Trigonal Sn5SSe4 from first principles

Sn5SSe4 was derived from Ge5SSe4 (R-3m; itself made from GeSe by substitution) by replacing Ge by Sn.

We optimised the atoms and lattice with plane-wave PBEsol in VASP, keeping the symmetry. For comparison we relaxed it with the machine-learned potential PET-OMat-S.

Computing times, on virtual CPUs of a shared server
Method | k-points | One run
PBEsol (VASP) | 9×9×9 | 3.2 min on 6 CPUs
PET-OMat-S | n/a | under 1 s on 1 CPU
One run is the wall time to compute the 10-atom cell from scratch, at fixed geometry with those k-points, plus any analysis of its bands, orbitals and charges, which differs between methods.

The formation energy's elemental references include the S8 molecule.

The crystal is trigonal (R-3m). Its primitive cell in JSON:
{"lattice_angstrom": [[-4.18, 0.0, 0.0], [2.09, -3.62, 0.0], [2.09, 1.2067, 17.0391]], "species": ["S", "Sn", "Sn", "Sn", "Sn", "Sn", "Se", "Se", "Se", "Se"], "fractional": [[0.0, 0.5, 0.5], [0.0, 0.0, 0.0], [0.1977, 0.5989, 0.7966], [0.3955, 0.1977, 0.5932], [0.6045, 0.8023, 0.4068], [0.8023, 0.4011, 0.2034], [0.5989, 0.2994, 0.8983], [0.7966, 0.8983, 0.6949], [0.2034, 0.1017, 0.3051], [0.4011, 0.7006, 0.1017]]}

Method | Formation energy (eV/atom) | Volume per atom (Å³) | Bulk modulus (GPa)
PBEsol | −0.447 | 25.78 | n/a
PET-OMat-S | −0.436 | 27.19 | 49

It has no band gap in PBEsol.

At 0 K, PET-OMat-S finds it unstable, with imaginary vibration at the zone centre (down to 39i cm⁻¹).